Relaxed structures: Ba2HfO4

In Ba2HfO4 at 4 GPa, every Ba atom was replaced by Sr or Pb. Each began in the structure of Ba2HfO4, and the atoms and the lattice relaxed at 4 GPa within its symmetry.

Ba2HfO4 (I4/mmm), at 4 GPa, relaxed in PBE (VASP):
{"group": "I4/mmm", "cell": {"a": 4.149, "c": 13.454}, "sites": [["Ba", "4e", 0, 0, 0.3522], ["Hf", "2a", 0, 0, 0], ["O", "4c", 0, 0.5, 0], ["O", "4e", 0, 0, 0.1564]]}

Sr2HfO4 (I4/mmm), at 4 GPa, relaxed in PBE (VASP):
{"group": "I4/mmm", "cell": {"a": 4.074, "c": 12.695}, "sites": [["Hf", "2a", 0, 0, 0], ["O", "4c", 0, 0.5, 0], ["O", "4e", 0, 0, 0.1648], ["Sr", "4e", 0, 0, 0.3525]]}

Pb2HfO4 (I4/mmm), at 4 GPa, relaxed in PBE (VASP):
{"group": "I4/mmm", "cell": {"a": 4.096, "c": 12.819}, "sites": [["Hf", "2a", 0, 0, 0], ["O", "4c", 0, 0.5, 0], ["O", "4e", 0, 0, 0.1643], ["Pb", "4e", 0, 0, 0.3484]]}
